Relaxed structures: In8As3Sb5

In In8As3Sb5, every In atom was replaced by Al or Ga. Each began in the structure of In8As3Sb5, and the atoms and the lattice relaxed within its symmetry.

In8As3Sb5 (R3m), relaxed in r2SCAN (VASP):
{"group": "R3m", "cell": {"a": 4.521, "c": 88.609}, "sites": [["As", "3a", 0, 0, 0.1569], ["As", "3a", 0, 0, 0.2825], ["As", "3a", 0, 0, 0.6546], ["In", "3a", 0, 0, 0.127], ["In", "3a", 0, 0, 0.2526], ["In", "3a", 0, 0, 0.3737], ["In", "3a", 0, 0, 0.4991], ["In", "3a", 0, 0, 0.6246], ["In", "3a", 0, 0, 0.7504], ["In", "3a", 0, 0, 0.8759], ["In", "3a", 0, 0, 0.9968], ["Sb", "3a", 0, 0, 0.0289], ["Sb", "3a", 0, 0, 0.4056], ["Sb", "3a", 0, 0, 0.5312], ["Sb", "3a", 0, 0, 0.7823], ["Sb", "3a", 0, 0, 0.9078]]}

In8As3Sb5 (R3m), relaxed in PBEsol (VASP):
{"group": "R3m", "cell": {"a": 4.5, "c": 88.164}, "sites": [["As", "3a", 0, 0, 0.3453], ["As", "3a", 0, 0, 0.7175], ["As", "3a", 0, 0, 0.843], ["In", "3a", 0, 0, 0.0033], ["In", "3a", 0, 0, 0.124], ["In", "3a", 0, 0, 0.2496], ["In", "3a", 0, 0, 0.3754], ["In", "3a", 0, 0, 0.5009], ["In", "3a", 0, 0, 0.6264], ["In", "3a", 0, 0, 0.7474], ["In", "3a", 0, 0, 0.8729], ["Sb", "3a", 0, 0, 0.0922], ["Sb", "3a", 0, 0, 0.2178], ["Sb", "3a", 0, 0, 0.4688], ["Sb", "3a", 0, 0, 0.5945], ["Sb", "3a", 0, 0, 0.9711]]}

Al8As3Sb5 (R3m), relaxed in PBEsol (VASP):
{"group": "R3m", "cell": {"a": 4.234, "c": 83.064}, "sites": [["Al", "3a", 0, 0, 0.1273], ["Al", "3a", 0, 0, 0.253], ["Al", "3a", 0, 0, 0.3734], ["Al", "3a", 0, 0, 0.499], ["Al", "3a", 0, 0, 0.6247], ["Al", "3a", 0, 0, 0.7504], ["Al", "3a", 0, 0, 0.876], ["Al", "3a", 0, 0, 0.9965], ["As", "3a", 0, 0, 0.157], ["As", "3a", 0, 0, 0.2827], ["As", "3a", 0, 0, 0.6544], ["Sb", "3a", 0, 0, 0.0285], ["Sb", "3a", 0, 0, 0.4055], ["Sb", "3a", 0, 0, 0.5311], ["Sb", "3a", 0, 0, 0.7824], ["Sb", "3a", 0, 0, 0.908]]}

Ga8As3Sb5 (R3m), relaxed in r2SCAN (VASP):
{"group": "R3m", "cell": {"a": 4.222, "c": 82.616}, "sites": [["As", "3a", 0, 0, 0.3455], ["As", "3a", 0, 0, 0.7176], ["As", "3a", 0, 0, 0.8432], ["Ga", "3a", 0, 0, 0.0032], ["Ga", "3a", 0, 0, 0.124], ["Ga", "3a", 0, 0, 0.2496], ["Ga", "3a", 0, 0, 0.3753], ["Ga", "3a", 0, 0, 0.5009], ["Ga", "3a", 0, 0, 0.6264], ["Ga", "3a", 0, 0, 0.7474], ["Ga", "3a", 0, 0, 0.873], ["Sb", "3a", 0, 0, 0.092], ["Sb", "3a", 0, 0, 0.2177], ["Sb", "3a", 0, 0, 0.4687], ["Sb", "3a", 0, 0, 0.5944], ["Sb", "3a", 0, 0, 0.971]]}

Ga8As3Sb5 (R3m), relaxed in PBEsol (VASP):
{"group": "R3m", "cell": {"a": 4.212, "c": 82.357}, "sites": [["As", "3a", 0, 0, 0.1569], ["As", "3a", 0, 0, 0.2825], ["As", "3a", 0, 0, 0.6546], ["Ga", "3a", 0, 0, 0.1271], ["Ga", "3a", 0, 0, 0.2527], ["Ga", "3a", 0, 0, 0.3736], ["Ga", "3a", 0, 0, 0.4991], ["Ga", "3a", 0, 0, 0.6246], ["Ga", "3a", 0, 0, 0.7504], ["Ga", "3a", 0, 0, 0.876], ["Ga", "3a", 0, 0, 0.9966], ["Sb", "3a", 0, 0, 0.0289], ["Sb", "3a", 0, 0, 0.4056], ["Sb", "3a", 0, 0, 0.5313], ["Sb", "3a", 0, 0, 0.7823], ["Sb", "3a", 0, 0, 0.908]]}

Ga8As3Sb5 (R3m), held on the lattice of In8As3Sb5, relaxed in r2SCAN (VASP):
{"group": "R3m", "cell": {"a": 4.524, "c": 88.554}, "sites": [["As", "3a", 0, 0, 0.1564], ["As", "3a", 0, 0, 0.2819], ["As", "3a", 0, 0, 0.6541], ["Ga", "3a", 0, 0, 0.1271], ["Ga", "3a", 0, 0, 0.2526], ["Ga", "3a", 0, 0, 0.3736], ["Ga", "3a", 0, 0, 0.4992], ["Ga", "3a", 0, 0, 0.6246], ["Ga", "3a", 0, 0, 0.7504], ["Ga", "3a", 0, 0, 0.876], ["Ga", "3a", 0, 0, 0.9968], ["Sb", "3a", 0, 0, 0.0293], ["Sb", "3a", 0, 0, 0.4059], ["Sb", "3a", 0, 0, 0.5316], ["Sb", "3a", 0, 0, 0.7825], ["Sb", "3a", 0, 0, 0.9081]]}

Ga8As3Sb5 (R3m), held on the lattice of In8As3Sb5, relaxed in PBEsol (VASP):
{"group": "R3m", "cell": {"a": 4.504, "c": 88.063}, "sites": [["As", "3a", 0, 0, 0.1564], ["As", "3a", 0, 0, 0.282], ["As", "3a", 0, 0, 0.6543], ["Ga", "3a", 0, 0, 0.127], ["Ga", "3a", 0, 0, 0.2526], ["Ga", "3a", 0, 0, 0.3737], ["Ga", "3a", 0, 0, 0.4991], ["Ga", "3a", 0, 0, 0.6247], ["Ga", "3a", 0, 0, 0.7504], ["Ga", "3a", 0, 0, 0.876], ["Ga", "3a", 0, 0, 0.9968], ["Sb", "3a", 0, 0, 0.0293], ["Sb", "3a", 0, 0, 0.4059], ["Sb", "3a", 0, 0, 0.5315], ["Sb", "3a", 0, 0, 0.7825], ["Sb", "3a", 0, 0, 0.908]]}
